Relaxed structures: Pb6S2Se3Te

One point defect at a time was put into Pb6S2Se3Te: S vacancy; Se vacancy (site 2 of 2); S interstitial. The perfect cell has 36 atoms. Its lattice was held, and the atoms relaxed.

Pb6S2Se3Te (P-3m1), relaxed in HSE06 (our DFT code):
{"group": "P-3m1", "cell": {"a": 4.355, "c": 21.348}, "sites": [["Pb", "2c", 0, 0, 0.2608], ["Pb", "2d", "1/3", "2/3", 0.0939], ["Pb", "2d", "1/3", "2/3", 0.5839], ["S", "2d", "1/3", "2/3", 0.3383], ["Se", "1b", 0, 0, 0.5], ["Se", "2d", "1/3", "2/3", 0.8232], ["Te", "1a", 0, 0, 0]]}

Pb6S2Se3Te (P-3m1), relaxed in PBEsol (our DFT code):
{"group": "P-3m1", "cell": {"a": 4.306, "c": 21.104}, "sites": [["Pb", "2c", 0, 0, 0.2615], ["Pb", "2d", "1/3", "2/3", 0.0945], ["Pb", "2d", "1/3", "2/3", 0.5839], ["S", "2d", "1/3", "2/3", 0.3384], ["Se", "1b", 0, 0, 0.5], ["Se", "2d", "1/3", "2/3", 0.8227], ["Te", "1a", 0, 0, 0]]}

Pb6S2Se3Te (P-3m1), relaxed in optB88-vdW (CP2K):
{"group": "P-3m1", "cell": {"a": 4.415, "c": 21.647}, "sites": [["Pb", "2c", 0, 0, 0.2611], ["Pb", "2d", "1/3", "2/3", 0.4163], ["Pb", "2d", "1/3", "2/3", 0.9057], ["S", "2d", "1/3", "2/3", 0.6615], ["Se", "1b", 0, 0, 0.5], ["Se", "2d", "1/3", "2/3", 0.1772], ["Te", "1a", 0, 0, 0]]}

A neutral S vacancy in Pb6S2Se3Te (P-3m1), 36-atom cell, relaxed in HSE06 (our DFT code):
{"group": "P31m", "cell": {"a": 7.542, "c": 21.348}, "sites": [["Pb", "1a", 0, 0, 0.4196], ["Pb", "1a", 0, 0, 0.9029], ["Pb", "2b", "1/3", "2/3", 0.4177], ["Pb", "2b", "1/3", "2/3", 0.9057], ["Pb", "3c", 0, 0.3297, 0.5867], ["Pb", "3c", 0, 0.3343, 0.0938], ["Pb", "3c", 0, 0.6664, 0.7369], ["Pb", "3c", 0, 0.6668, 0.262], ["S", "2b", "1/3", "2/3", 0.661], ["S", "3c", 0, 0.3335, 0.3394], ["Se", "1a", 0, 0, 0.1762], ["Se", "2b", "1/3", "2/3", 0.1767], ["Se", "3c", 0, 0.3349, 0.8193], ["Se", "3c", 0, 0.6656, 0.5028], ["Te", "3c", 0, 0.6679, 0.9982]]}

A neutral S vacancy in Pb6S2Se3Te (P-3m1), 36-atom cell, relaxed in PBEsol (our DFT code):
{"group": "P31m", "cell": {"a": 7.458, "c": 21.104}, "sites": [["Pb", "1a", 0, 0, 0.4194], ["Pb", "1a", 0, 0, 0.9019], ["Pb", "2b", "1/3", "2/3", 0.4173], ["Pb", "2b", "1/3", "2/3", 0.9051], ["Pb", "3c", 0, 0.3293, 0.587], ["Pb", "3c", 0, 0.3348, 0.0941], ["Pb", "3c", 0, 0.6666, 0.2623], ["Pb", "3c", 0, 0.6684, 0.7357], ["S", "2b", "1/3", "2/3", 0.661], ["S", "3c", 0, 0.3308, 0.34], ["Se", "1a", 0, 0, 0.1771], ["Se", "2b", "1/3", "2/3", 0.1774], ["Se", "3c", 0, 0.3367, 0.8187], ["Se", "3c", 0, 0.6627, 0.5033], ["Te", "3c", 0, 0.669, 0.9983]]}

A neutral S vacancy in Pb6S2Se3Te (P-3m1), 36-atom cell, relaxed in r2SCAN (our DFT code):
{"group": "P31m", "cell": {"a": 7.555, "c": 21.362}, "sites": [["Pb", "1a", 0, 0, 0.0974], ["Pb", "1a", 0, 0, 0.5804], ["Pb", "2b", "1/3", "2/3", 0.0948], ["Pb", "2b", "1/3", "2/3", 0.5821], ["Pb", "3c", 0, 0.3323, 0.2637], ["Pb", "3c", 0, 0.333, 0.7378], ["Pb", "3c", 0, 0.6656, 0.906], ["Pb", "3c", 0, 0.6709, 0.4131], ["S", "2b", "1/3", "2/3", 0.3392], ["S", "3c", 0, 0.6674, 0.6602], ["Se", "1a", 0, 0, 0.8232], ["Se", "2b", "1/3", "2/3", 0.8229], ["Se", "3c", 0, 0.3355, 0.497], ["Se", "3c", 0, 0.6645, 0.181], ["Te", "3c", 0, 0.3321, 0.0018]]}

A neutral S vacancy in Pb6S2Se3Te (P-3m1), 36-atom cell, relaxed in optB88-vdW (CP2K):
{"group": "P31m", "cell": {"a": 7.647, "c": 21.647}, "sites": [["Pb", "1a", 0, 0, 0.0971], ["Pb", "1a", 0, 0, 0.5804], ["Pb", "2b", "1/3", "2/3", 0.0943], ["Pb", "2b", "1/3", "2/3", 0.5821], ["Pb", "3c", 0, 0.3317, 0.2633], ["Pb", "3c", 0, 0.3332, 0.7377], ["Pb", "3c", 0, 0.6656, 0.9055], ["Pb", "3c", 0, 0.6712, 0.4133], ["S", "2b", "1/3", "2/3", 0.3395], ["S", "3c", 0, 0.6669, 0.6606], ["Se", "1a", 0, 0, 0.8234], ["Se", "2b", "1/3", "2/3", 0.823], ["Se", "3c", 0, 0.335, 0.4974], ["Se", "3c", 0, 0.6649, 0.1812], ["Te", "3c", 0, 0.3321, 0.0019]]}

A neutral Se vacancy (site 2 of 2) in Pb6S2Se3Te (P-3m1), 36-atom cell, relaxed in HSE06 (our DFT code):
{"group": "P-31m", "cell": {"a": 7.542, "c": 21.348}, "sites": [["Pb", "2e", 0, 0, 0.2624], ["Pb", "4h", "1/3", "2/3", 0.2631], ["Pb", "6k", 0, 0.3265, 0.4191], ["Pb", "6k", 0, 0.3337, 0.9054], ["S", "6k", 0, 0.3383, 0.6583], ["Se", "2d", "1/3", "2/3", 0.5], ["Se", "6k", 0, 0.3313, 0.1785], ["Te", "1a", 0, 0, 0], ["Te", "2c", "1/3", "2/3", 0]]}

A neutral Se vacancy (site 2 of 2) in Pb6S2Se3Te (P-3m1), 36-atom cell, relaxed in PBEsol (our DFT code):
{"group": "P-31m", "cell": {"a": 7.458, "c": 21.104}, "sites": [["Pb", "2e", 0, 0, 0.2638], ["Pb", "4h", "1/3", "2/3", 0.2632], ["Pb", "6k", 0, 0.3258, 0.4193], ["Pb", "6k", 0, 0.3342, 0.9049], ["S", "6k", 0, 0.341, 0.6578], ["Se", "2d", "1/3", "2/3", 0.5], ["Se", "6k", 0, 0.3298, 0.1792], ["Te", "1a", 0, 0, 0], ["Te", "2c", "1/3", "2/3", 0]]}

A neutral Se vacancy (site 2 of 2) in Pb6S2Se3Te (P-3m1), 36-atom cell, relaxed in r2SCAN (our DFT code):
{"group": "P-31m", "cell": {"a": 7.555, "c": 21.362}, "sites": [["Pb", "2e", 0, 0, 0.2629], ["Pb", "4h", "1/3", "2/3", 0.2635], ["Pb", "6k", 0, 0.3255, 0.4195], ["Pb", "6k", 0, 0.3338, 0.9051], ["S", "6k", 0, 0.3395, 0.6579], ["Se", "2d", "1/3", "2/3", 0.5], ["Se", "6k", 0, 0.3309, 0.179], ["Te", "1a", 0, 0, 0], ["Te", "2c", "1/3", "2/3", 0]]}

A neutral Se vacancy (site 2 of 2) in Pb6S2Se3Te (P-3m1), 36-atom cell, relaxed in optB88-vdW (CP2K):
{"group": "P-31m", "cell": {"a": 7.647, "c": 21.647}, "sites": [["Pb", "2e", 0, 0, 0.2628], ["Pb", "4h", "1/3", "2/3", 0.2632], ["Pb", "6k", 0, 0.3247, 0.4196], ["Pb", "6k", 0, 0.3338, 0.905], ["S", "6k", 0, 0.3375, 0.658], ["Se", "2d", "1/3", "2/3", 0.5], ["Se", "6k", 0, 0.3318, 0.1789], ["Te", "1a", 0, 0, 0], ["Te", "2c", "1/3", "2/3", 0]]}

A neutral S interstitial in Pb6S2Se3Te (P-3m1), 36-atom cell, relaxed in HSE06 (our DFT code):
37
Lattice="6.5318 3.7711 0 6.5318 -3.7711 0 0 0 -21.3483" pbc="T T T"
Te 12.911 -0.059 -21.286
Te 8.669 0.178 -21.254
Te 4.998 -0.642 -21.218
Pb 6.512 1.291 -19.282
Pb 8.505 -2.433 -19.241
Pb 10.713 1.058 -19.116
Se 8.664 2.516 -17.464
Se 6.478 -1.251 -17.439
Se 4.247 2.389 -17.418
Pb 4.254 -0.031 -15.709
Pb 8.602 -0.029 -15.714
Pb 12.981 -0.01 -15.708
S 8.649 -2.535 -14.074
S 6.495 1.265 -14.05
S 10.88 1.236 -14.044
Pb 6.457 -1.254 -12.469
Pb 10.845 -1.254 -12.469
Pb 8.651 2.523 -12.467
Se 4.356 0.024 -10.684
Se 8.694 0.039 -10.659
Se 13.042 0.005 -10.682
Pb 4.316 -2.487 -8.959
Pb 6.516 1.296 -8.963
Pb 8.702 -2.47 -8.946
S 2.181 -1.224 -7.288
S 6.62 -1.224 -7.27
S 10.845 -1.157 -7.301
Pb 6.565 -3.676 -5.705
Pb 4.372 0.07 -5.707
Pb 8.738 0.062 -5.723
Se 2.256 1.244 -4.003
Se 4.414 -2.305 -3.892
Se 6.493 1.338 -3.802
Pb 6.702 -1.212 -2.368
Pb 10.899 -1.003 -2.149
Pb 2.111 -1.138 -2.023
S 3.263 0.898 -0.415

A neutral S interstitial in Pb6S2Se3Te (P-3m1), 36-atom cell, relaxed in PBEsol (our DFT code):
37
Lattice="6.4587 3.7289 0 6.4587 -3.7289 0 0 0 -21.1041" pbc="T T T"
Te 8.54 0.162 -21.081
Te 4.851 -0.764 -21.046
Te 12.758 -0.025 -21.035
Pb 6.355 1.204 -19.095
Pb 8.374 -2.444 -18.975
Pb 10.56 1.006 -18.85
Se 8.48 2.458 -17.296
Se 6.315 -1.246 -17.248
Se 4.182 2.32 -17.215
Pb 4.184 -0.067 -15.489
Pb 8.486 -0.043 -15.51
Pb 12.812 -0.036 -15.509
S 8.519 -2.506 -13.918
S 6.388 1.229 -13.915
S 10.7 1.202 -13.904
Pb 6.402 -1.242 -12.309
Pb 10.714 -1.246 -12.311
Pb 8.559 2.484 -12.308
Se 4.292 0.022 -10.57
Se 8.587 0.029 -10.561
Se 12.891 0.012 -10.569
Pb 4.308 -2.439 -8.836
Pb 8.625 -2.441 -8.831
Pb 6.463 1.292 -8.835
S 2.175 -1.183 -7.215
S 6.528 -1.198 -7.215
S 10.771 -1.147 -7.229
Pb 4.392 0.091 -5.659
Pb 6.514 -3.627 -5.634
Pb 8.685 0.106 -5.63
Se 2.286 1.265 -3.969
Se 4.363 -2.269 -3.875
Se 6.517 1.352 -3.779
Pb 6.714 -1.185 -2.309
Pb 10.826 -0.977 -2.181
Pb 2.187 -1.056 -1.958
S 3.264 1.051 -0.32

A neutral S interstitial in Pb6S2Se3Te (P-3m1), 36-atom cell, relaxed in r2SCAN (our DFT code):
37
Lattice="6.5428 3.7775 0 6.5428 -3.7775 0 0 0 -21.3619" pbc="T T T"
Te 12.928 -0.072 -21.295
Te 8.687 0.191 -21.27
Te 5.011 -0.639 -21.224
Pb 8.527 -2.442 -19.255
Pb 6.52 1.293 -19.281
Pb 10.734 1.062 -19.117
Se 8.684 2.526 -17.465
Se 6.494 -1.259 -17.442
Se 4.257 2.39 -17.422
Pb 4.267 -0.035 -15.71
Pb 8.621 -0.027 -15.716
Pb 13.004 -0.011 -15.715
S 8.666 -2.538 -14.078
S 10.896 1.236 -14.05
S 6.509 1.267 -14.055
Pb 6.471 -1.257 -12.474
Pb 10.86 -1.259 -12.476
Pb 8.665 2.526 -12.474
Se 4.363 0.024 -10.69
Se 8.708 0.038 -10.667
Se 13.064 0.006 -10.687
Pb 4.324 -2.489 -8.966
Pb 8.714 -2.478 -8.957
Pb 6.523 1.298 -8.967
S 2.179 -1.225 -7.295
S 6.629 -1.226 -7.279
S 10.864 -1.158 -7.308
Pb 6.57 -3.686 -5.714
Pb 4.377 0.071 -5.723
Pb 8.749 0.062 -5.728
Se 2.258 1.248 -4.016
Se 4.418 -2.303 -3.897
Se 6.499 1.34 -3.816
Pb 6.712 -1.211 -2.373
Pb 10.918 -1.005 -2.161
Pb 2.116 -1.14 -2.038
S 3.264 0.901 -0.426
